Relaxed structures: Hf4NbC5

In Hf4NbC5, every Hf atom was replaced by Al, Zr or Ta. Each began in the structure of Hf4NbC5, and the atoms and the lattice relaxed within its symmetry.

Hf4NbC5 (I4/m), relaxed in PBEsol:
{"group": "I4/m", "cell": {"a": 7.227, "c": 4.574}, "sites": [["C", "2b", 0, 0, 0.5], ["C", "8h", 0.0992, 0.7037, 0], ["Hf", "8h", 0.0994, 0.7004, 0.5], ["Nb", "2a", 0, 0, 0]]}

Hf4NbC5 (I4/m), relaxed in HISS:
{"group": "I4/m", "cell": {"a": 7.252, "c": 4.59}, "sites": [["C", "2b", 0, 0, 0.5], ["C", "8h", 0.0986, 0.705, 0], ["Hf", "8h", 0.0996, 0.7004, 0.5], ["Nb", "2a", 0, 0, 0]]}

Hf4NbC5 (I4/m), relaxed in HSE06:
{"group": "I4/m", "cell": {"a": 7.267, "c": 4.6}, "sites": [["C", "2b", 0, 0, 0.5], ["C", "8h", 0.0988, 0.7047, 0], ["Hf", "8h", 0.0995, 0.7004, 0.5], ["Nb", "2a", 0, 0, 0]]}

Al4NbC5 (I4/m), relaxed in PBEsol:
{"group": "I4/m", "cell": {"a": 6.772, "c": 4.337}, "sites": [["Al", "8h", 0.0996, 0.6976, 0.5], ["C", "2b", 0, 0, 0.5], ["C", "8h", 0.1007, 0.6972, 0], ["Nb", "2a", 0, 0, 0]]}

Al4NbC5 (I4/m), relaxed in HSE06:
{"group": "I4/m", "cell": {"a": 6.777, "c": 4.334}, "sites": [["Al", "8h", 0.099, 0.697, 0.5], ["C", "2b", 0, 0, 0.5], ["C", "8h", 0.1006, 0.698, 0], ["Nb", "2a", 0, 0, 0]]}

Zr4NbC5 (I4/m), relaxed in PBEsol:
{"group": "I4/m", "cell": {"a": 7.304, "c": 4.623}, "sites": [["C", "2b", 0, 0, 0.5], ["C", "8h", 0.0984, 0.7059, 0], ["Nb", "2a", 0, 0, 0], ["Zr", "8h", 0.0993, 0.7006, 0.5]]}

Zr4NbC5 (I4/m), relaxed in HSE06:
{"group": "I4/m", "cell": {"a": 7.328, "c": 4.64}, "sites": [["C", "2b", 0, 0, 0.5], ["C", "8h", 0.0981, 0.7065, 0], ["Nb", "2a", 0, 0, 0], ["Zr", "8h", 0.0995, 0.7006, 0.5]]}

Ta4NbC5 (I4/m), relaxed in PBEsol:
{"group": "I4/m", "cell": {"a": 7.03, "c": 4.434}, "sites": [["C", "2b", 0, 0, 0.5], ["C", "8h", 0.1008, 0.6981, 0], ["Nb", "2a", 0, 0, 0], ["Ta", "8h", 0.1014, 0.6999, 0.5]]}

Ta4NbC5 (I4/m), relaxed in HISS:
{"group": "I4/m", "cell": {"a": 7.023, "c": 4.425}, "sites": [["C", "2b", 0, 0, 0.5], ["C", "8h", 0.1011, 0.6978, 0], ["Nb", "2a", 0, 0, 0], ["Ta", "8h", 0.1021, 0.6995, 0.5]]}

Ta4NbC5 (I4/m), relaxed in HSE06:
{"group": "I4/m", "cell": {"a": 7.044, "c": 4.44}, "sites": [["C", "2b", 0, 0, 0.5], ["C", "8h", 0.101, 0.698, 0], ["Nb", "2a", 0, 0, 0], ["Ta", "8h", 0.1019, 0.6996, 0.5]]}

Al4NbC5 (I4/m), held on the lattice of Hf4NbC5, relaxed in r2SCAN:
{"group": "I4/m", "cell": {"a": 7.278, "c": 4.607}, "sites": [["Al", "8h", 0.0944, 0.6954, 0.5], ["C", "2b", 0, 0, 0.5], ["C", "8h", 0.0955, 0.7013, 0], ["Nb", "2a", 0, 0, 0]]}

Al4NbC5 (I4/m), held on the lattice of Hf4NbC5, relaxed in PBEsol:
{"group": "I4/m", "cell": {"a": 7.227, "c": 4.574}, "sites": [["Al", "8h", 0.0958, 0.6968, 0.5], ["C", "2b", 0, 0, 0.5], ["C", "8h", 0.0971, 0.7019, 0], ["Nb", "2a", 0, 0, 0]]}

Al4NbC5 (I4/m), held on the lattice of Hf4NbC5, relaxed in HSE06:
{"group": "I4/m", "cell": {"a": 7.267, "c": 4.6}, "sites": [["Al", "8h", 0.0928, 0.6959, 0.5], ["C", "2b", 0, 0, 0.5], ["C", "8h", 0.0955, 0.7026, 0], ["Nb", "2a", 0, 0, 0]]}
